Relaxed structures: SnGe11Si2

In SnGe11Si2, every Sn atom was replaced by C or Pb. Each began in the structure of SnGe11Si2, and the atoms and the lattice relaxed within its symmetry.

CGe11Si2 (R3m), relaxed in PBEsol (VASP):
{"group": "R3m", "cell": {"a": 3.889, "c": 66.762}, "sites": [["C", "3a", 0, 0, 0.7141], ["Ge", "3a", 0, 0, 0.0042], ["Ge", "3a", 0, 0, 0.1404], ["Ge", "3a", 0, 0, 0.2513], ["Ge", "3a", 0, 0, 0.2879], ["Ge", "3a", 0, 0, 0.3889], ["Ge", "3a", 0, 0, 0.4258], ["Ge", "3a", 0, 0, 0.5349], ["Ge", "3a", 0, 0, 0.5715], ["Ge", "3a", 0, 0, 0.6845], ["Ge", "3a", 0, 0, 0.8551], ["Ge", "3a", 0, 0, 0.9678], ["Si", "3a", 0, 0, 0.1045], ["Si", "3a", 0, 0, 0.8192]]}

PbGe11Si2 (R3m), relaxed in PBEsol (VASP):
{"group": "R3m", "cell": {"a": 4.036, "c": 69.971}, "sites": [["Ge", "3a", 0, 0, 0.145], ["Ge", "3a", 0, 0, 0.2483], ["Ge", "3a", 0, 0, 0.2835], ["Ge", "3a", 0, 0, 0.3981], ["Ge", "3a", 0, 0, 0.4331], ["Ge", "3a", 0, 0, 0.5349], ["Ge", "3a", 0, 0, 0.5701], ["Ge", "3a", 0, 0, 0.6751], ["Ge", "3a", 0, 0, 0.8567], ["Ge", "3a", 0, 0, 0.9616], ["Ge", "3a", 0, 0, 0.9969], ["Pb", "3a", 0, 0, 0.7139], ["Si", "3a", 0, 0, 0.1105], ["Si", "3a", 0, 0, 0.8224]]}
